Relaxed structures: TaSi3C4

Films of TaSi3C4 with (11-20) faces were cut to different thicknesses. Each has the bulk's composition, and bare surfaces. Indices refer to the conventional cell of the ordered crystal (P3m1). The in-plane lattice was held at the bulk's, and all atoms relaxed.

The (11-20) surface of TaSi3C4 (P3m1), 4.7 Å film, relaxed in PBEsol:
24
Lattice="10.5419 0 0 0 5.4472 0 0 0 16.1449" pbc="T T F"
C 7.75 0.74 6.406
C 5.262 2.635 6.489
Ta 8.462 2.649 6.496
C 10.431 2.889 6.605
C 2.649 4.505 6.559
Si 5.98 1.002 6.732
Si 0.887 4.412 6.728
Si 3.482 2.921 6.752
Si 3.26 0.009 8.072
C 0.205 0.106 8.072
C 2.634 1.83 8.072
Si 0.667 1.924 8.072
Si 5.774 3.556 8.072
C 7.643 3.624 8.072
C 5.184 5.375 8.072
Ta 8.631 5.437 8.072
Si 5.98 1.002 9.413
Si 3.482 2.921 9.393
Si 0.887 4.412 9.417
C 10.431 2.889 9.54
Ta 8.462 2.649 9.649
C 2.649 4.505 9.586
C 7.75 0.74 9.739
C 5.262 2.635 9.656

The (11-20) surface of TaSi3C4 (P3m1), 6.3 Å film, relaxed in PBEsol:
32
Lattice="10.5419 0 0 0 5.4472 0 0 0 17.7174" pbc="T T F"
C 7.708 0.753 6.377
Ta 8.467 2.631 6.504
C 5.244 2.656 6.536
C 10.455 2.846 6.645
C 2.632 4.446 6.652
Si 5.98 1.013 6.771
Si 3.482 2.874 6.773
Si 0.874 4.359 6.823
C 2.667 1.802 8.03
Si 0.733 1.865 8.016
Si 5.813 3.619 8.024
C 7.664 3.681 8.041
Si 3.285 0.015 8.052
C 0.206 0.072 8.077
Ta 8.623 0.087 8.086
C 5.188 5.41 8.091
C 5.188 2.687 9.627
C 0.206 2.795 9.64
Ta 8.623 2.81 9.632
Si 5.813 0.896 9.693
C 7.664 0.957 9.676
Si 3.285 2.739 9.665
C 2.667 4.525 9.687
Si 0.733 4.589 9.701
Si 3.482 0.151 10.944
Si 0.874 1.636 10.894
Si 5.98 3.737 10.947
C 10.455 0.122 11.073
C 2.632 1.723 11.066
C 5.244 5.38 11.181
Ta 8.467 5.355 11.213
C 7.708 3.477 11.34

The (11-20) surface of TaSi3C4 (P3m1), 7.9 Å film, relaxed in PBEsol:
40
Lattice="10.5419 0 0 0 5.4472 0 0 0 19.2899" pbc="T T F"
C 7.686 0.76 6.324
Ta 8.456 2.637 6.508
C 5.255 2.677 6.548
C 2.618 4.451 6.64
C 10.433 2.831 6.673
Si 5.968 1.031 6.765
Si 3.489 2.891 6.784
Si 0.861 4.35 6.824
Ta 8.606 0.053 7.99
Si 3.283 0.008 8.06
C 0.194 0.061 8.102
C 2.672 1.801 8.054
Si 0.738 1.856 8.059
Si 5.815 3.62 8.072
C 7.676 3.66 8.086
C 5.185 5.414 8.089
Si 5.802 0.906 9.645
C 7.686 0.87 9.645
C 5.201 2.721 9.645
Ta 8.651 2.706 9.645
C 0.25 2.755 9.645
Si 3.292 2.751 9.645
Si 0.811 4.564 9.645
C 2.723 4.575 9.645
Si 3.283 0.008 11.23
C 0.194 0.061 11.188
C 2.672 1.801 11.236
Si 0.738 1.856 11.231
Si 5.815 3.62 11.218
C 7.676 3.66 11.203
C 5.185 5.414 11.201
Ta 8.606 0.053 11.299
Si 5.968 1.031 12.525
Si 3.489 2.891 12.506
Si 0.861 4.35 12.466
C 10.433 2.831 12.617
C 5.255 2.677 12.742
C 2.618 4.451 12.65
Ta 8.456 2.637 12.782
C 7.686 0.76 12.966
